Tetragonal AgCu2AlS4 from first principles

AgCu2AlS4 was modelled from AgCu2GaS4 (I-42m) by replacing Ga by Al.

How was it computed?
We optimised the atoms and lattice with plane-wave r2SCAN in our DFT code, keeping the symmetry. For comparison we relaxed it with PBEsol (our DFT code).

Computing times, on virtual CPUs of a shared AMD EPYC server
Method | k-points | One run
r2SCAN (our DFT code) | 10×10×10 | 1.8 min on 1 CPU
PBEsol (our DFT code) | 10×10×10 | 82 s on 1 CPU
r2SCAN+D3(BJ) (VASP) | 10×10×10 | not given
HSE06 (our DFT code) | 8×8×8 | 96 s on 8 CPUs
HSE12s (our DFT code) | 8×8×8 | 83 s on 8 CPUs
PBEsol+DMFT (w2dynamics) | 8×8×8 | not given
One run is the wall time to compute the 8-atom cell from scratch, at fixed geometry with those k-points, plus any analysis of its bands, orbitals and charges, which differs between methods. DMFT's k-points and times are for primitive cells, which can have fewer atoms, and one run covers its bands and all the iterations of its loop.

The formation energy's elemental references include the S8 molecule. The resistivity is only the part that phonons cause in a perfect, ordered crystal, by the Boltzmann equation with harmonic phonons and no thermal expansion. In tests, half of 74 compounds measured 1.1 to 2 times r2SCAN's value, or 1.2 to 2.1 times PBEsol's, in part from their defects. A quarter measured more, carbides often several times as much, and a few about a third less than was computed. The mean over directions is the inverse of the mean conductivity, and is near a polycrystal's value.

Where are the atoms?
The crystal is tetragonal (I-42m). Its primitive cell in POSCAR format:
AgCu2AlS4
1.0
-2.7172 2.7172 5.196
2.7172 -2.7172 5.196
2.7172 2.7172 -5.196
S Cu Al Ag
4 2 1 1
Direct
0.1345 0.599 0
0.401 0.401 0.5355
0.599 0.1345 0
0.8655 0.8655 0.4645
0.25 0.75 0.5
0.75 0.25 0.5
0.5 0.5 0
0 0 0

What does the calculation predict?
Method | Formation energy (eV/atom) | Volume per atom (Å³) | Resistivity from phonons at 300 K (mean over directions), in μΩ cm | Bulk modulus (GPa)
r2SCAN | −0.564 | 19.18 | 63.8 | n/a
PBEsol | −0.461 | 18.70 | 58.2 | 86

It has no band gap in r2SCAN, and the states at the Fermi level are mainly S p and Cu d. It has none in HSE06 or HSE12s either. Dynamical mean-field theory (PBEsol+DMFT in w2dynamics; U = 9.4 eV and J = 0.98 eV on Cu d; a static U of 3 eV on S p) describes the paramagnet at 600 K. Such results depend on U and J, and some true Mott insulators stay metals. The paramagnet is a Fermi liquid. It has a mass enhancement of 1.0 and no large unscreened d moment.

What is known of its stability?
At 0 K, r2SCAN finds no imaginary vibration in a supercell of 64 atoms.